Relaxed structures: Li2ThSnSe4

In Li2ThSnSe4, every Sn atom was replaced by Ge or Pb. Each began in the structure of Li2ThSnSe4, and the atoms and the lattice relaxed within its symmetry.

Li2ThSnSe4 (P2/m), relaxed in optB88-vdW (VASP):
{"group": "P2/m", "cell": {"a": 6.856, "b": 4.222, "c": 7.361, "beta": 110.14}, "sites": [["Li", "1a", 0, 0, 0], ["Li", "1f", 0, 0.5, 0.5], ["Se", "2m", 0.2393, 0, 0.754], ["Se", "2n", 0.2384, 0.5, 0.235], ["Sn", "1g", 0.5, 0, 0.5], ["Th", "1e", 0.5, 0.5, 0]]}

Li2ThSnSe4 (P2/m), relaxed in r2SCAN+SOC (our DFT code):
{"group": "P2/m", "cell": {"a": 6.873, "b": 4.219, "c": 7.36, "beta": 110.04}, "sites": [["Li", "1a", 0, 0, 0], ["Li", "1f", 0, 0.5, 0.5], ["Se", "2m", 0.2435, 0, 0.7548], ["Se", "2n", 0.2434, 0.5, 0.2373], ["Sn", "1g", 0.5, 0, 0.5], ["Th", "1e", 0.5, 0.5, 0]]}

Li2ThGeSe4 (P2/m), relaxed in PBEsol (our DFT code):
{"group": "P2/m", "cell": {"a": 6.671, "b": 4.106, "c": 7.049, "beta": 109.93}, "sites": [["Ge", "1g", 0.5, 0, 0.5], ["Li", "1a", 0, 0, 0], ["Li", "1f", 0, 0.5, 0.5], ["Se", "2m", 0.2422, 0, 0.7414], ["Se", "2n", 0.2489, 0.5, 0.2553], ["Th", "1e", 0.5, 0.5, 0]]}

Li2ThGeSe4 (P2/m), relaxed in optB88-vdW (VASP):
{"group": "P2/m", "cell": {"a": 6.814, "b": 4.16, "c": 7.104, "beta": 109.65}, "sites": [["Ge", "1g", 0.5, 0, 0.5], ["Li", "1a", 0, 0, 0], ["Li", "1f", 0, 0.5, 0.5], ["Se", "2m", 0.2409, 0, 0.7445], ["Se", "2n", 0.2462, 0.5, 0.2524], ["Th", "1e", 0.5, 0.5, 0]]}

Li2ThGeSe4 (P2/m), relaxed in r2SCAN+SOC (our DFT code):
{"group": "P2/m", "cell": {"a": 6.826, "b": 4.153, "c": 7.095, "beta": 109.51}, "sites": [["Ge", "1g", 0.5, 0, 0.5], ["Li", "1a", 0, 0, 0], ["Li", "1f", 0, 0.5, 0.5], ["Se", "2m", 0.2449, 0, 0.745], ["Se", "2n", 0.251, 0.5, 0.2551], ["Th", "1e", 0.5, 0.5, 0]]}

Li2ThPbSe4 (P2/m), relaxed in PBEsol (our DFT code):
{"group": "P2/m", "cell": {"a": 6.786, "b": 4.2, "c": 7.316, "beta": 110.24}, "sites": [["Li", "1a", 0, 0, 0], ["Li", "1f", 0, 0.5, 0.5], ["Pb", "1g", 0.5, 0, 0.5], ["Se", "2m", 0.2389, 0, 0.7579], ["Se", "2n", 0.235, 0.5, 0.2303], ["Th", "1e", 0.5, 0.5, 0]]}

Li2ThPbSe4 (P2/m), relaxed in optB88-vdW (VASP):
{"group": "P2/m", "cell": {"a": 6.916, "b": 4.243, "c": 7.383, "beta": 110.04}, "sites": [["Li", "1a", 0, 0, 0], ["Li", "1f", 0, 0.5, 0.5], ["Pb", "1g", 0.5, 0, 0.5], ["Se", "2m", 0.2381, 0, 0.7585], ["Se", "2n", 0.2344, 0.5, 0.2292], ["Th", "1e", 0.5, 0.5, 0]]}

Li2ThPbSe4 (P2/m), relaxed in r2SCAN+SOC (our DFT code):
{"group": "P2/m", "cell": {"a": 6.938, "b": 4.242, "c": 7.382, "beta": 109.93}, "sites": [["Li", "1a", 0, 0, 0], ["Li", "1f", 0, 0.5, 0.5], ["Pb", "1g", 0.5, 0, 0.5], ["Se", "2m", 0.2421, 0, 0.76], ["Se", "2n", 0.2387, 0.5, 0.2309], ["Th", "1e", 0.5, 0.5, 0]]}

Li2ThGeSe4 (P2/m), held on the lattice of Li2ThSnSe4, relaxed in r2SCAN (our DFT code):
{"group": "P2/m", "cell": {"a": 6.87, "b": 4.223, "c": 7.362, "beta": 110.05}, "sites": [["Ge", "1g", 0.5, 0, 0.5], ["Li", "1a", 0, 0, 0], ["Li", "1f", 0, 0.5, 0.5], ["Se", "2m", 0.2509, 0, 0.748], ["Se", "2n", 0.2576, 0.5, 0.2532], ["Th", "1e", 0.5, 0.5, 0]]}

Li2ThGeSe4 (P2/m), held on the lattice of Li2ThSnSe4, relaxed in PBEsol (our DFT code):
{"group": "P2/m", "cell": {"a": 6.707, "b": 4.176, "c": 7.304, "beta": 110.38}, "sites": [["Ge", "1g", 0.5, 0, 0.5], ["Li", "1a", 0, 0, 0], ["Li", "1f", 0, 0.5, 0.5], ["Se", "2m", 0.2489, 0, 0.7447], ["Se", "2n", 0.2555, 0.5, 0.254], ["Th", "1e", 0.5, 0.5, 0]]}

Li2ThGeSe4 (P2/m), held on the lattice of Li2ThSnSe4, relaxed in optB88-vdW (VASP):
{"group": "P2/m", "cell": {"a": 6.857, "b": 4.222, "c": 7.361, "beta": 110.14}, "sites": [["Ge", "1g", 0.5, 0, 0.5], ["Li", "1a", 0, 0, 0], ["Li", "1f", 0, 0.5, 0.5], ["Se", "2m", 0.2465, 0, 0.7473], ["Se", "2n", 0.2523, 0.5, 0.2504], ["Th", "1e", 0.5, 0.5, 0]]}

Li2ThGeSe4 (P2/m), held on the lattice of Li2ThSnSe4, relaxed in r2SCAN+SOC (our DFT code):
{"group": "P2/m", "cell": {"a": 6.873, "b": 4.219, "c": 7.36, "beta": 110.04}, "sites": [["Ge", "1g", 0.5, 0, 0.5], ["Li", "1a", 0, 0, 0], ["Li", "1f", 0, 0.5, 0.5], ["Se", "2m", 0.2509, 0, 0.748], ["Se", "2n", 0.2575, 0.5, 0.2531], ["Th", "1e", 0.5, 0.5, 0]]}
